Computed properties of NaBiSe2 (R3m)

NaBiSe2 was built from CuBiTe2 (R3m; itself made from ZnTe by substitution) by replacing Te by Se, then replacing Cu by Na.

Method
PBEsol: plane-wave DFT (VASP), gave the structure
MACE-MPA-0: machine-learned potential, relaxed for itself
rSCAN: meta-GGA DFT (GPAW), at the PBEsol geometry

Computing times, on virtual CPUs of a shared server
Method | k-points | One run
PBEsol (VASP) | 11×11×11 | not given
rSCAN (GPAW) | 11×11×11 | 5.7 min on 8 CPUs
MACE-MPA-0 | n/a | under 1 s on 1 CPU
One run is the wall time to compute the 4-atom cell from scratch, at fixed geometry with those k-points, plus any analysis of its bands, orbitals and charges, which differs between methods.

The cell's proportions changed by 36% as it relaxed. Spin-orbit coupling is left out of the properties listed below, though the crystal holds Bi. In PBEsol, the conduction edge lies off the points of symmetry and was only roughly located, which at times puts the electron mass 10% or more off. In PBEsol, the valence edge lies off the points of symmetry and was only roughly located, which at times puts the hole mass 10% or more off.

Structure
data_NaBiSe2
_symmetry_space_group_name_H-M 'R3m'
_symmetry_Int_Tables_number 160
_cell_length_a 4.911
_cell_length_b 4.911
_cell_length_c 19.233
_cell_angle_alpha 90
_cell_angle_beta 90
_cell_angle_gamma 120
loop_
_atom_site_label
_atom_site_fract_x
_atom_site_fract_y
_atom_site_fract_z
Na1 0 0 0.7653
Se1 0 0 0.1191
Se2 0 0 0.6117
Bi1 0 0 0.2539

Na has 4 Se at 2.86 to 2.95 Å; Bi has 4 Se at 2.59 to 2.87 Å.

Stability
At 0 K, MACE-MPA-0 finds almost no stiffness against one strain.

Properties
Property | Method and value
Band gap (eV) | PBEsol gives 1.25, rSCAN gives 1.45
Formation energy (eV/atom) | PBEsol gives −0.513, MACE-MPA-0 gives −0.583
Volume per atom (Å³) | PBEsol gives 33.48, MACE-MPA-0 gives 35.32
Harmonic-mean electron mass (m_e) | PBEsol gives 0.486
Harmonic-mean hole mass (m_e) | PBEsol gives 0.36

In PBEsol the gap is indirect; the valence edge is mainly Se p; the conduction edge is mainly Bi p and Se p.